Relaxed structures: MnPd3

In MnPd3, the spins of the Mn atoms were started parallel, alternating in sign from one plane of Mn to the next, or absent. The atoms, the lattice and the sizes of the moments relaxed in each state.

MnPd3 (I4/mmm), spins ferromagnetic, relaxed in PBE (VASP):
{"group": "I4/mmm", "cell": {"a": 3.933, "c": 15.668}, "sites": [["Mn", "4e", 0, 0, 0.1239], ["Pd", "4c", 0, 0.5, 0], ["Pd", "4d", 0, 0.5, 0.25], ["Pd", "4e", 0, 0, 0.3746]]}

MnPd3 (I4/mmm), spins alternating (001) planes, relaxed in PBE (VASP):
{"group": "I4/mmm", "cell": {"a": 3.916, "c": 15.73}, "sites": [["Mn", "4e", 0, 0, 0.125], ["Pd", "4c", 0, 0.5, 0], ["Pd", "4d", 0, 0.5, 0.25], ["Pd", "4e", 0, 0, 0.375]]}

MnPd3 (I4/mmm), spins alternating (100) planes, relaxed in PBE (VASP):
{"group": "I4/mmm", "cell": {"a": 3.922, "c": 15.688}, "sites": [["Mn", "4e", 0, 0, 0.1248], ["Pd", "4c", 0, 0.5, 0], ["Pd", "4d", 0, 0.5, 0.25], ["Pd", "4e", 0, 0, 0.3749]]}

MnPd3 (started in I4/mmm), spins alternating (110) planes, relaxed in PBE (VASP):
{"group": "Fmmm", "cell": {"a": 5.538, "b": 5.558, "c": 15.696}, "sites": [["Mn", "8i", 0, 0, 0.1244], ["Pd", "8e", 0.25, 0.25, 0], ["Pd", "8f", 0.25, 0.25, 0.25], ["Pd", "8i", 0, 0, 0.3748]]}

MnPd3 (I4/mmm), no spin, relaxed in PBE (VASP):
{"group": "I4/mmm", "cell": {"a": 3.837, "c": 15.42}, "sites": [["Mn", "4e", 0, 0, 0.1276], ["Pd", "4c", 0, 0.5, 0], ["Pd", "4d", 0, 0.5, 0.25], ["Pd", "4e", 0, 0, 0.3755]]}
